Relaxed structures: SnZrO3

A uniaxial stress strained SnZrO3 along [110]. Positive strain is tensile. The atoms and the rest of the lattice relaxed, so that the only stress is the imposed one.

SnZrO3 (P4mm), relaxed in PBEsol (GPAW):
{"group": "P4mm", "cell": {"a": 4.051, "c": 4.311}, "sites": [["O", "1b", 0.5, 0.5, 0.977], ["O", "2c", 0, 0.5, 0.5335], ["Sn", "1a", 0, 0, 0.8424], ["Zr", "1b", 0.5, 0.5, 0.4233]]}

SnZrO3 (P4mm), relaxed in rSCAN (VASP):
{"group": "P4mm", "cell": {"a": 4.066, "c": 4.352}, "sites": [["O", "1b", 0.5, 0.5, 0.9791], ["O", "2c", 0, 0.5, 0.5366], ["Sn", "1a", 0, 0, 0.8359], ["Zr", "1b", 0.5, 0.5, 0.4217]]}

SnZrO3 (P4mm), -1% uniaxial strain along [110], relaxed in r2SCAN (VASP) (doubtful):
{"group": "Cmm2", "cell": {"a": 5.717, "b": 5.77, "c": 4.376}, "sites": [["O", "2b", 0, 0.5, 0.0207], ["O", "4c", 0.25, 0.25, 0.464], ["Sn", "2a", 0, 0, 0.1616], ["Zr", "2b", 0, 0.5, 0.5799]]}

SnZrO3 (P4mm), -1% uniaxial strain along [110], relaxed in PBEsol (GPAW):
{"group": "Cmm2", "cell": {"a": 5.675, "b": 5.73, "c": 4.338}, "sites": [["O", "2b", 0, 0.5, 0.0226], ["O", "4c", 0.25, 0.25, 0.4654], ["Sn", "2a", 0, 0, 0.1571], ["Zr", "2b", 0, 0.5, 0.5796]]}

SnZrO3 (P4mm), -1% uniaxial strain along [110], relaxed in rSCAN (VASP):
{"group": "Cmm2", "cell": {"a": 5.694, "b": 5.748, "c": 4.383}, "sites": [["O", "2b", 0, 0.5, 0.0204], ["O", "4c", 0.25, 0.25, 0.4624], ["Sn", "2a", 0, 0, 0.1635], ["Zr", "2b", 0, 0.5, 0.5815]]}

SnZrO3 (P4mm), -0.5% uniaxial strain along [110], relaxed in r2SCAN (VASP) (doubtful):
{"group": "Cmm2", "cell": {"a": 5.746, "b": 5.771, "c": 4.361}, "sites": [["O", "2b", 0, 0.5, 0.0209], ["O", "4c", 0.25, 0.25, 0.4645], ["Sn", "2a", 0, 0, 0.1619], ["Zr", "2b", 0, 0.5, 0.5782]]}

SnZrO3 (P4mm), -0.5% uniaxial strain along [110], relaxed in PBEsol (GPAW):
{"group": "Cmm2", "cell": {"a": 5.704, "b": 5.73, "c": 4.323}, "sites": [["O", "2b", 0, 0.5, 0.0228], ["O", "4c", 0.25, 0.25, 0.466], ["Sn", "2a", 0, 0, 0.1574], ["Zr", "2b", 0, 0.5, 0.578]]}

SnZrO3 (P4mm), -0.5% uniaxial strain along [110], relaxed in rSCAN (VASP):
{"group": "Cmm2", "cell": {"a": 5.723, "b": 5.749, "c": 4.366}, "sites": [["O", "2b", 0, 0.5, 0.0207], ["O", "4c", 0.25, 0.25, 0.463], ["Sn", "2a", 0, 0, 0.1638], ["Zr", "2b", 0, 0.5, 0.5798]]}

SnZrO3 (P4mm), +0.5% uniaxial strain along [110], relaxed in r2SCAN (VASP):
{"group": "Cmm2", "cell": {"a": 5.771, "b": 5.804, "c": 4.332}, "sites": [["O", "2b", 0, 0.5, 0.9787], ["O", "4c", 0.25, 0.25, 0.5344], ["Sn", "2a", 0, 0, 0.8374], ["Zr", "2b", 0, 0.5, 0.4249]]}

SnZrO3 (P4mm), +0.5% uniaxial strain along [110], relaxed in PBEsol (GPAW):
{"group": "Cmm2", "cell": {"a": 5.727, "b": 5.761, "c": 4.297}, "sites": [["O", "2b", 0, 0.5, 0.9769], ["O", "4c", 0.25, 0.25, 0.533], ["Sn", "2a", 0, 0, 0.842], ["Zr", "2b", 0, 0.5, 0.4249]]}

SnZrO3 (P4mm), +0.5% uniaxial strain along [110], relaxed in rSCAN (VASP):
{"group": "Cmm2", "cell": {"a": 5.75, "b": 5.781, "c": 4.336}, "sites": [["O", "2b", 0, 0.5, 0.9789], ["O", "4c", 0.25, 0.25, 0.536], ["Sn", "2a", 0, 0, 0.8356], ["Zr", "2b", 0, 0.5, 0.4234]]}

SnZrO3 (P4mm), +1% uniaxial strain along [110], relaxed in r2SCAN (VASP):
{"group": "Cmm2", "cell": {"a": 5.77, "b": 5.833, "c": 4.318}, "sites": [["O", "2b", 0, 0.5, 0.9786], ["O", "4c", 0.25, 0.25, 0.5339], ["Sn", "2a", 0, 0, 0.837], ["Zr", "2b", 0, 0.5, 0.4264]]}

SnZrO3 (P4mm), +1% uniaxial strain along [110], relaxed in PBEsol (GPAW):
{"group": "Cmm2", "cell": {"a": 5.726, "b": 5.79, "c": 4.285}, "sites": [["O", "2b", 0, 0.5, 0.9769], ["O", "4c", 0.25, 0.25, 0.5325], ["Sn", "2a", 0, 0, 0.8416], ["Zr", "2b", 0, 0.5, 0.4264]]}

SnZrO3 (P4mm), +1% uniaxial strain along [110], relaxed in rSCAN (VASP):
{"group": "Cmm2", "cell": {"a": 5.75, "b": 5.809, "c": 4.322}, "sites": [["O", "2b", 0, 0.5, 0.9787], ["O", "4c", 0.25, 0.25, 0.5355], ["Sn", "2a", 0, 0, 0.8352], ["Zr", "2b", 0, 0.5, 0.4249]]}

SnZrO3 (P4mm), +1% uniaxial strain along [110], other dimensions held, relaxed in r2SCAN (VASP) (doubtful):
{"group": "Cmm2", "cell": {"a": 5.775, "b": 5.833, "c": 4.341}, "sites": [["O", "2b", 0, 0.5, 0.9803], ["O", "4c", 0.25, 0.25, 0.5341], ["Sn", "2a", 0, 0, 0.8358], ["Zr", "2b", 0, 0.5, 0.4255]]}

SnZrO3 (P4mm), +1% uniaxial strain along [110], other dimensions held, relaxed in PBEsol (GPAW):
{"group": "Cmm2", "cell": {"a": 5.732, "b": 5.79, "c": 4.305}, "sites": [["O", "2b", 0, 0.5, 0.9785], ["O", "4c", 0.25, 0.25, 0.5326], ["Sn", "2a", 0, 0, 0.8403], ["Zr", "2b", 0, 0.5, 0.4257]]}

SnZrO3 (P4mm), +1% uniaxial strain along [110], other dimensions held, relaxed in rSCAN (VASP):
{"group": "Cmm2", "cell": {"a": 5.752, "b": 5.809, "c": 4.347}, "sites": [["O", "2b", 0, 0.5, 0.9806], ["O", "4c", 0.25, 0.25, 0.5357], ["Sn", "2a", 0, 0, 0.8339], ["Zr", "2b", 0, 0.5, 0.4239]]}
